CdNbSb2 (P3m1)

CdNbSb2 was modelled from CdZrSb2 (P3m1; itself made from InN by substitution) by replacing Zr by Nb.

How was it computed?
VASP relaxed the cell in PBE, with PBE PAW potentials (Nb_sv, Cd, Sb), a 450 eV cutoff, Gaussian smearing of 0.1 eV. A copy was also relaxed with the machine-learned potential MACE-MPA-0.

Computing times, on virtual CPUs of a shared server
Method | k-points | Work | Runs | Total CPU time
PBE (VASP) | 10×10×7 | 6 cells of 4 atoms, relaxed | 46 | 52 min
SCAN (VASP) | 10×10×7 | 6 cells of 4 atoms, fixed geometry | 20 | 56 min
This crystal was computed as one of a series. A total includes any relaxation, mostly from another method's geometry, and further runs for band edges, spin states, other properties or references, whose cells and meshes can differ.

A machine-learned potential finds that this structure, once disturbed, distorts and gains at least 90 meV per atom. The Fermi velocity is from interpolated bands, which at times puts it 10 to 20% too low. The density of states is a broadened average over interpolated bands, and can be 20% or more from the value at the Fermi level itself.

Where are the atoms?
The crystal is trigonal (P3m1). Its primitive cell in extended XYZ format, in Å:
4
Lattice="4.6284 0 0 -2.3142 -4.0084 0 0 0 -6.082" pbc="T T T"
Nb 0 0 -3.894
Cd 0 -2.672 -5.847
Sb 0 0 -0.779
Sb 0 -2.672 -3.103

What does the calculation predict?
Property | PBE | MACE-MPA-0
Formation energy (eV/atom) | 0.312 | 0.303
Volume per atom (Å³) | 28.21 | 28.82
Density of states at E_F (states/eV per atom) | 0.93 | n/a
Mean Fermi velocity (10⁵ m/s) | 2.4 | n/a

It has no band gap in PBE, and the states at the Fermi level are mainly Nb d.

What is known of its stability?
At 0 K, MACE-MPA-0 finds it unstable against strain. In PBE it is unstable against its elements.